Computed properties of KCuTe (Cmcm)

This crystal was derived from KCuS (Cmcm) by replacing S by Te.

Method
The geometry is from r2SCAN (our DFT code, 500 eV cutoff) under symmetry constraints. Values from the hybrid HSE03 (our DFT code), PBEsol (our DFT code) and the machine-learned potential SevenNet-l3i5 follow a separate relaxation.

Computing times, on virtual CPUs of a shared AMD EPYC server
Method | k-points | One run
r2SCAN (our DFT code) | 5×5×5 | 62 s on 1 CPU
PBEsol (our DFT code) | 5×5×5 | 38 s on 1 CPU
r2SCAN+D3(BJ)-ATM (our DFT code) | 5×5×5 | 34 s on 1 CPU
HSE06 (VASP) | 3×3×3 | not given
HSE03 (our DFT code) | 3×3×3 | 55 s on 1 CPU
SevenNet-l3i5 | n/a | under 1 s on 1 CPU
One run is the wall time to compute the 6-atom cell from scratch, at fixed geometry with those k-points, plus any analysis of its bands, orbitals and charges, which differs between methods. Semilocal runs correct the energies, forces and stresses of HSE06 (VASP) and HSE03 (our DFT code) for a coarse k-mesh, and a single run's time leaves them out.

A machine-learned potential finds that this structure, once disturbed, distorts and gains at least 77 meV per atom. Spin-orbit coupling is left out of the properties listed below, though the crystal holds Te. HSE03 is the screened hybrid HSE with about the range that was first printed for it, which is shorter than HSE06's.

Properties
Band gap (eV): r2SCAN gives 1.88, HSE03 gives 2.49, PBEsol gives 1.61
Formation energy (eV/atom): r2SCAN gives −0.577, PBEsol gives −0.404, SevenNet-l3i5 gives −0.516
Volume per atom (Å³): r2SCAN gives 41.61, HSE03 gives 43.93, PBEsol gives 40.15, SevenNet-l3i5 gives 39.57
Mean static permittivity: r2SCAN gives 5.7, PBEsol gives 6.4
Harmonic-mean electron mass (m_e): HSE03 gives 0.507, PBEsol gives 0.414
Harmonic-mean hole mass (m_e): r2SCAN gives 0.79, HSE03 gives 1.08, PBEsol gives 0.72

In r2SCAN the gap is indirect; the valence edge is mainly Cu d and Te p. Local-orbital PBEsol+D3(BJ) in the program SIESTA has no result, as its relaxation didn't settle in 14 steps.

Experiment
A sample of this composition has been made, with a cell that fits P63/mmc (quoted by Parveen et al., 2018).

Stability
At 0 K, r2SCAN finds no imaginary vibration at the zone centre, though PBEsol finds it unstable against strain.

Structure
Orthorhombic, Cmcm (No. 63), with a = 6.919 Å, b = 13.392 Å, c = 5.390 Å
Te 4c (0, 0.1521, 1/4)
K 4c (0, 0.6859, 1/4)
Cu 4a (0, 0, 0)

K has 4 Te at 3.46 to 3.49 Å.